Relaxed structures: Zr4GeSi

Films of Zr4GeSi with (101) faces were cut to different thicknesses. Each has the bulk's composition, and bare surfaces. The in-plane lattice was held at the bulk's, and all atoms relaxed.

The (101) surface of Zr4GeSi (P4/mcc), 4.1 Å film, relaxed in r2SCAN:
12
Lattice="6.6526 0 0 0 8.5346 0 0 0 15.8552" pbc="T T F"
Zr 2.245 7.649 6.602
Zr 5.612 3.324 6.657
Ge 0.012 5.951 6.675
Si 3.348 1.672 6.903
Zr 5.591 0.036 7.449
Zr 2.255 4.3 7.547
Zr 4.398 6.038 8.308
Zr 1.062 1.767 8.406
Si 3.305 0.131 8.952
Ge 6.641 4.387 9.18
Zr 1.04 7.013 9.198
Zr 4.407 2.689 9.253

The (101) surface of Zr4GeSi (P4/mcc), 4.1 Å film, relaxed in PBEsol:
12
Lattice="6.5788 0 0 0 8.4534 0 0 0 15.8552" pbc="T T F"
Zr 2.223 7.596 6.614
Zr 5.524 3.319 6.669
Ge 0.014 5.908 6.703
Si 3.31 1.673 6.894
Zr 5.538 0.045 7.46
Zr 2.249 4.258 7.53
Zr 4.33 5.982 8.325
Zr 1.041 1.741 8.395
Si 3.268 0.113 8.962
Zr 4.356 2.643 9.241
Ge 6.564 4.332 9.152
Zr 1.055 6.92 9.187

The (101) surface of Zr4GeSi (P4/mcc), 6.2 Å film, relaxed in r2SCAN:
18
Lattice="6.6526 0 0 0 8.5346 0 0 0 17.9208" pbc="T T F"
Zr 5.513 3.419 6.625
Zr 2.343 7.643 6.642
Ge 0.036 6.033 6.719
Si 3.356 1.741 6.891
Zr 2.259 4.28 7.325
Zr 5.564 0.08 7.369
Zr 4.374 5.997 8.525
Zr 1.068 1.683 8.603
Si 3.341 0.06 8.96
Ge 0.003 4.327 8.96
Zr 1.068 6.972 9.318
Zr 4.374 2.658 9.396
Zr 5.564 0.04 10.552
Zr 2.259 4.375 10.596
Si 3.356 6.914 11.03
Ge 0.036 2.622 11.202
Zr 2.343 1.012 11.279
Zr 5.513 5.236 11.296

The (101) surface of Zr4GeSi (P4/mcc), 6.2 Å film, relaxed in PBEsol:
18
Lattice="6.5788 0 0 0 8.4534 0 0 0 17.9208" pbc="T T F"
Zr 5.486 3.339 6.655
Ge 0.024 5.967 6.744
Zr 2.292 7.574 6.662
Si 3.312 1.719 6.913
Zr 2.245 4.25 7.348
Zr 5.509 0.076 7.377
Zr 4.325 5.944 8.533
Zr 1.052 1.683 8.592
Si 3.295 0.06 8.96
Ge 0.001 4.286 8.96
Zr 1.052 6.89 9.329
Zr 4.325 2.628 9.388
Zr 5.509 0.043 10.544
Zr 2.245 4.323 10.572
Si 3.312 6.854 11.008
Ge 0.024 2.606 11.177
Zr 2.292 0.999 11.259
Zr 5.486 5.233 11.266

The (101) surface of Zr4GeSi (P4/mcc), 8.3 Å film, relaxed in r2SCAN:
24
Lattice="6.6526 0 0 0 8.5346 0 0 0 19.9865" pbc="T T F"
Zr 5.616 3.362 6.617
Zr 2.344 7.659 6.637
Ge 0.042 6.027 6.695
Si 3.377 1.72 6.852
Zr 2.292 4.274 7.341
Zr 5.586 0.036 7.37
Zr 1.055 1.735 8.5
Zr 4.353 6.028 8.506
Si 3.332 0.089 8.985
Ge 0.002 4.376 8.963
Zr 4.389 2.695 9.319
Zr 1.084 6.99 9.312
Zr 2.264 4.277 10.668
Zr 5.568 8.517 10.674
Ge 6.651 2.596 11.023
Si 3.321 6.883 11.001
Zr 2.3 0.944 11.481
Zr 5.598 5.237 11.487
Zr 4.361 2.698 12.645
Zr 1.067 6.936 12.617
Si 3.276 5.252 13.134
Ge 6.611 0.945 13.291
Zr 4.308 7.847 13.35
Zr 1.037 3.61 13.369

The (101) surface of Zr4GeSi (P4/mcc), 8.3 Å film, relaxed in PBEsol:
24
Lattice="6.5788 0 0 0 8.4534 0 0 0 19.9865" pbc="T T F"
Zr 5.551 3.32 6.648
Ge 0.032 5.964 6.737
Zr 2.308 7.588 6.668
Si 3.333 1.705 6.89
Zr 5.532 0.043 7.392
Zr 2.275 4.24 7.364
Zr 1.036 1.729 8.514
Zr 4.298 5.981 8.516
Si 3.291 0.099 8.992
Ge 6.576 4.344 8.968
Zr 4.34 2.672 9.331
Zr 1.072 6.925 9.322
Zr 2.238 4.234 10.655
Zr 5.507 8.434 10.664
Ge 0.003 2.562 11.019
Si 3.288 6.807 10.995
Zr 2.281 0.924 11.47
Zr 5.543 5.177 11.472
Zr 4.303 2.665 12.623
Zr 1.047 6.862 12.595
Si 3.246 5.201 13.096
Ge 6.547 0.942 13.25
Zr 1.027 3.586 13.338
Zr 4.271 7.771 13.318
